Relaxed structures: MnPd

In MnPd, every Mn atom was replaced by Ti, Co, Ni or Pt. Each began in the structure of MnPd, and the atoms and the lattice relaxed within its symmetry.

MnPd (P4/mmm), spin-polarized, relaxed in PBEsol (our DFT code):
{"group": "P4/mmm", "cell": {"a": 3.149, "c": 2.863}, "sites": [["Mn", "1c", 0.5, 0.5, 0], ["Pd", "1b", 0, 0, 0.5]]}

MnPd (P4/mmm), spin-polarized, relaxed in mBEEF (VASP):
{"group": "P4/mmm", "cell": {"a": 3.179, "c": 2.94}, "sites": [["Mn", "1c", 0.5, 0.5, 0], ["Pd", "1b", 0, 0, 0.5]]}

TiPd (P4/mmm), unstable to distortion according to a learned potential, relaxed in PBEsol (our DFT code):
{"group": "P4/mmm", "cell": {"a": 3.32, "c": 2.772}, "sites": [["Pd", "1b", 0, 0, 0.5], ["Ti", "1c", 0.5, 0.5, 0]]}

TiPd (P4/mmm), unstable to distortion according to a learned potential, relaxed in r2SCAN (our DFT code):
{"group": "P4/mmm", "cell": {"a": 3.346, "c": 2.789}, "sites": [["Pd", "1b", 0, 0, 0.5], ["Ti", "1c", 0.5, 0.5, 0]]}

TiPd (P4/mmm), unstable to distortion according to a learned potential, relaxed in mBEEF (VASP):
{"group": "P4/mmm", "cell": {"a": 3.346, "c": 2.765}, "sites": [["Pd", "1b", 0, 0, 0.5], ["Ti", "1c", 0.5, 0.5, 0]]}

TiPd (P4/mmm), unstable to distortion according to a learned potential, relaxed in HSE06 (our DFT code):
{"group": "P4/mmm", "cell": {"a": 3.361, "c": 2.757}, "sites": [["Pd", "1b", 0, 0, 0.5], ["Ti", "1c", 0.5, 0.5, 0]]}

CoPd (P4/mmm), spin-polarized, not the ground state, unstable to distortion according to a learned potential, relaxed in PBEsol (our DFT code):
{"group": "P4/mmm", "cell": {"a": 3.106, "c": 2.658}, "sites": [["Co", "1c", 0.5, 0.5, 0], ["Pd", "1b", 0, 0, 0.5]]}

CoPd (P4/mmm), spin-polarized, not the ground state, unstable to distortion according to a learned potential, relaxed in mBEEF (VASP):
{"group": "P4/mmm", "cell": {"a": 3.152, "c": 2.691}, "sites": [["Co", "1c", 0.5, 0.5, 0], ["Pd", "1b", 0, 0, 0.5]]}

NiPd (P4/mmm), spin-polarized, unstable to distortion according to a learned potential, relaxed in PBEsol (our DFT code) (doubtful):
{"group": "P4/mmm", "cell": {"a": 3.053, "c": 2.717}, "sites": [["Ni", "1c", 0.5, 0.5, 0], ["Pd", "1b", 0, 0, 0.5]]}

NiPd (P4/mmm), spin-polarized, unstable to distortion according to a learned potential, relaxed in r2SCAN (our DFT code) (doubtful):
{"group": "P4/mmm", "cell": {"a": 3.063, "c": 2.758}, "sites": [["Ni", "1c", 0.5, 0.5, 0], ["Pd", "1b", 0, 0, 0.5]]}

NiPd (P4/mmm), spin-polarized, unstable to distortion according to a learned potential, relaxed in mBEEF (VASP) (doubtful):
{"group": "P4/mmm", "cell": {"a": 3.075, "c": 2.75}, "sites": [["Ni", "1c", 0.5, 0.5, 0], ["Pd", "1b", 0, 0, 0.5]]}

PtPd (P4/mmm), unstable to distortion according to a learned potential, relaxed in PBEsol (our DFT code):
{"group": "P4/mmm", "cell": {"a": 3.305, "c": 2.73}, "sites": [["Pd", "1b", 0, 0, 0.5], ["Pt", "1c", 0.5, 0.5, 0]]}

PtPd (P4/mmm), unstable to distortion according to a learned potential, relaxed in r2SCAN (our DFT code):
{"group": "P4/mmm", "cell": {"a": 3.332, "c": 2.746}, "sites": [["Pd", "1b", 0, 0, 0.5], ["Pt", "1c", 0.5, 0.5, 0]]}

PtPd (P4/mmm), unstable to distortion according to a learned potential, relaxed in mBEEF (VASP):
{"group": "P4/mmm", "cell": {"a": 3.306, "c": 2.701}, "sites": [["Pd", "1b", 0, 0, 0.5], ["Pt", "1c", 0.5, 0.5, 0]]}

PtPd (P4/mmm), unstable to distortion according to a learned potential, relaxed in HSE06 (our DFT code):
{"group": "P4/mmm", "cell": {"a": 3.315, "c": 2.747}, "sites": [["Pd", "1b", 0, 0, 0.5], ["Pt", "1c", 0.5, 0.5, 0]]}

PtPd (P4/mmm), held on the lattice of MnPd, relaxed in PBEsol (our DFT code):
{"group": "P4/mmm", "cell": {"a": 3.149, "c": 2.863}, "sites": [["Pd", "1b", 0, 0, 0.5], ["Pt", "1c", 0.5, 0.5, 0]]}

PtPd (P4/mmm), held on the lattice of MnPd, relaxed in r2SCAN (our DFT code):
{"group": "P4/mmm", "cell": {"a": 3.189, "c": 2.952}, "sites": [["Pd", "1b", 0, 0, 0.5], ["Pt", "1c", 0.5, 0.5, 0]]}

PtPd (P4/mmm), held on the lattice of MnPd, relaxed in mBEEF (VASP):
{"group": "P4/mmm", "cell": {"a": 3.179, "c": 2.939}, "sites": [["Pd", "1b", 0, 0, 0.5], ["Pt", "1c", 0.5, 0.5, 0]]}

PtPd (P4/mmm), held on the lattice of MnPd, relaxed in HSE06 (our DFT code):
{"group": "P4/mmm", "cell": {"a": 3.226, "c": 2.993}, "sites": [["Pd", "1b", 0, 0, 0.5], ["Pt", "1c", 0.5, 0.5, 0]]}
